Relaxed structures: TaSn2

Films of TaSn2 with (101) faces were cut to different thicknesses. Each has the bulk's composition, and bare surfaces. The in-plane lattice was held at the bulk's, and all atoms relaxed.

TaSn2 (I4/mcm), relaxed in r2SCAN+SOC:
{"group": "I4/mcm", "cell": {"a": 6.938, "c": 5.553}, "sites": [["Sn", "8h", 0.159, 0.341, 0.5], ["Ta", "4a", 0, 0, 0.25]]}

The (101) surface of TaSn2 (I4/mcm), 4.3 Å film, relaxed in r2SCAN (doubtful: the cells may differ in a second way, such as a distortion that only some of them made, so their differences needn't come from the stated change):
6
Lattice="5.6393 0.0017 0 -1.3651 5.4716 0 0 0 15.9378" pbc="T T F"
Sn 1.424 1.039 6.653
Sn 3.611 3.84 6.653
Ta 0.84 3.75 6.882
Ta 1.896 2.925 9.056
Sn 2.677 0.164 9.285
Sn 4.763 2.836 9.285

The (101) surface of TaSn2 (I4/mcm), 4.3 Å film, relaxed in PBEsol (doubtful: the cells may differ in a second way, such as a distortion that only some of them made, so their differences needn't come from the stated change):
6
Lattice="5.5964 -0.0006 0 -1.357 5.4294 0 0 0 15.9378" pbc="T T F"
Sn 1.377 1.028 6.682
Sn 3.576 3.843 6.681
Ta 0.822 3.728 6.897
Ta 1.89 2.894 9.041
Sn 2.692 0.165 9.256
Sn 4.732 2.778 9.256

The (101) surface of TaSn2 (I4/mcm), 4.3 Å film, relaxed in r2SCAN+SOC (doubtful: the cells may differ in a second way, such as a distortion that only some of them made, so their differences needn't come from the stated change):
6
Lattice="5.637 -0.0008 0 -1.367 5.4687 0 0 0 15.9378" pbc="T T F"
Sn 1.425 1.041 6.653
Sn 3.605 3.833 6.653
Ta 0.832 3.752 6.88
Ta 1.9 2.918 9.058
Sn 2.673 0.159 9.285
Sn 4.763 2.836 9.285

The (101) surface of TaSn2 (I4/mcm), 6.5 Å film, relaxed in r2SCAN (doubtful: the cells may differ in a second way, such as a distortion that only some of them made, so their differences needn't come from the stated change):
9
Lattice="5.6393 0.0017 0 -1.3651 5.4716 0 0 0 18.0897" pbc="T T F"
Sn 1.451 1.286 6.498
Sn 3.551 3.977 6.499
Ta 0.753 3.997 6.882
Sn 2.819 0.179 9.045
Sn -0.682 2.913 9.044
Ta 2.138 2.915 9.045
Ta 3.523 1.833 11.208
Sn 0.724 1.854 11.592
Sn 2.826 4.544 11.591

The (101) surface of TaSn2 (I4/mcm), 6.5 Å film, relaxed in PBEsol (doubtful: the cells may differ in a second way, such as a distortion that only some of them made, so their differences needn't come from the stated change):
9
Lattice="5.5964 -0.0006 0 -1.357 5.4294 0 0 0 18.0897" pbc="T T F"
Sn 1.427 1.277 6.507
Sn 3.519 3.956 6.508
Ta 0.74 3.969 6.889
Sn 2.798 0.176 9.045
Sn -0.678 2.891 9.044
Ta 2.12 2.891 9.045
Ta 3.5 1.814 11.201
Sn 0.722 1.827 11.583
Sn 2.814 4.506 11.582

The (101) surface of TaSn2 (I4/mcm), 6.5 Å film, relaxed in r2SCAN+SOC (doubtful: the cells may differ in a second way, such as a distortion that only some of them made, so their differences needn't come from the stated change):
9
Lattice="5.637 -0.0008 0 -1.367 5.4687 0 0 0 18.0897" pbc="T T F"
Sn 1.446 1.286 6.498
Sn 3.547 3.975 6.498
Ta 0.749 3.995 6.881
Sn 2.819 0.178 9.045
Sn -0.683 2.913 9.045
Ta 2.136 2.912 9.045
Ta 3.522 1.83 11.209
Sn 0.724 1.849 11.591
Sn 2.825 4.539 11.592

The (101) surface of TaSn2 (I4/mcm), 8.6 Å film, relaxed in r2SCAN:
12
Lattice="5.6393 0.0017 0 -1.3651 5.4716 0 0 0 20.2415" pbc="T T F"
Sn 1.532 1.118 6.525
Sn 3.46 4.036 6.672
Ta 0.704 3.787 6.886
Sn 4.794 2.199 8.653
Ta 1.968 2.838 9.055
Sn 0.568 5.344 9.44
Sn 3.535 4.668 10.801
Ta 3.5 1.703 11.186
Sn 0.674 2.341 11.588
Ta 4.765 0.754 13.355
Sn 2.008 0.505 13.569
Sn 3.936 3.422 13.717

The (101) surface of TaSn2 (I4/mcm), 8.6 Å film, relaxed in PBEsol:
12
Lattice="5.5964 -0.0006 0 -1.357 5.4294 0 0 0 20.2415" pbc="T T F"
Sn 1.609 1.142 6.571
Ta 0.708 3.773 6.932
Sn 3.45 4.228 6.906
Sn 4.75 2.067 8.591
Ta 1.943 2.813 9.083
Sn 0.556 5.3 9.474
Sn 3.512 4.632 10.767
Ta 3.481 1.69 11.159
Sn 0.675 2.436 11.65
Sn 1.975 0.275 13.335
Ta 4.717 0.73 13.31
Sn 3.816 3.361 13.671

The (101) surface of TaSn2 (I4/mcm), 8.6 Å film, relaxed in r2SCAN+SOC:
12
Lattice="5.637 -0.0008 0 -1.367 5.4687 0 0 0 20.2415" pbc="T T F"
Sn 1.522 1.124 6.522
Sn 3.449 4.032 6.67
Ta 0.692 3.792 6.885
Sn 4.788 2.201 8.654
Ta 1.966 2.835 9.055
Sn 0.567 5.342 9.437
Sn 3.53 4.662 10.805
Ta 3.498 1.7 11.187
Sn 0.676 2.334 11.587
Ta 4.772 0.744 13.357
Sn 2.015 0.504 13.572
Sn 3.942 3.411 13.719

The (101) surface of TaSn2 (I4/mcm), 10.8 Å film, relaxed in r2SCAN:
15
Lattice="5.6393 0.0017 0 -1.3651 5.4716 0 0 0 22.3933" pbc="T T F"
Sn 1.612 1.202 6.487
Sn 3.555 4.059 6.634
Ta 0.789 3.874 6.858
Sn 4.905 2.354 8.761
Ta 2.062 2.93 9.034
Sn 0.678 5.468 9.379
Sn 3.632 4.831 10.685
Ta 3.491 1.832 11.197
Sn 0.728 2.693 11.708
Sn 0.697 5.453 13.014
Ta 4.904 0.711 13.359
Sn 3.656 3.33 13.633
Ta -0.876 5.175 15.536
Sn -0.002 2.431 15.759
Sn 1.971 5.327 15.906

The (101) surface of TaSn2 (I4/mcm), 10.8 Å film, relaxed in PBEsol:
15
Lattice="5.5964 -0.0006 0 -1.357 5.4294 0 0 0 22.3933" pbc="T T F"
Sn 1.644 1.209 6.536
Sn 3.528 4.157 6.766
Ta 0.779 3.855 6.909
Sn 4.855 2.238 8.722
Ta 2.037 2.897 9.057
Sn 0.655 5.408 9.42
Sn 3.585 4.764 10.709
Ta 3.461 1.811 11.197
Sn 0.699 2.648 11.684
Sn 0.677 5.391 12.973
Ta 4.859 0.693 13.337
Sn 3.537 3.268 13.671
Ta -0.86 5.135 15.484
Sn 0.123 2.446 15.627
Sn 1.96 5.333 15.858

The (101) surface of TaSn2 (I4/mcm), 10.8 Å film, relaxed in r2SCAN+SOC:
15
Lattice="5.637 -0.0008 0 -1.367 5.4687 0 0 0 22.3933" pbc="T T F"
Sn 1.601 1.209 6.488
Sn 3.541 4.063 6.635
Ta 0.775 3.88 6.856
Sn 4.896 2.355 8.758
Ta 2.056 2.928 9.034
Sn 0.675 5.467 9.377
Sn 3.626 4.826 10.687
Ta 3.49 1.83 11.197
Sn 0.727 2.689 11.706
Sn 0.697 5.449 13.016
Ta 4.903 0.705 13.36
Sn 3.659 3.321 13.635
Ta -0.867 5.163 15.538
Sn 0.007 2.422 15.758
Sn 1.978 5.315 15.906
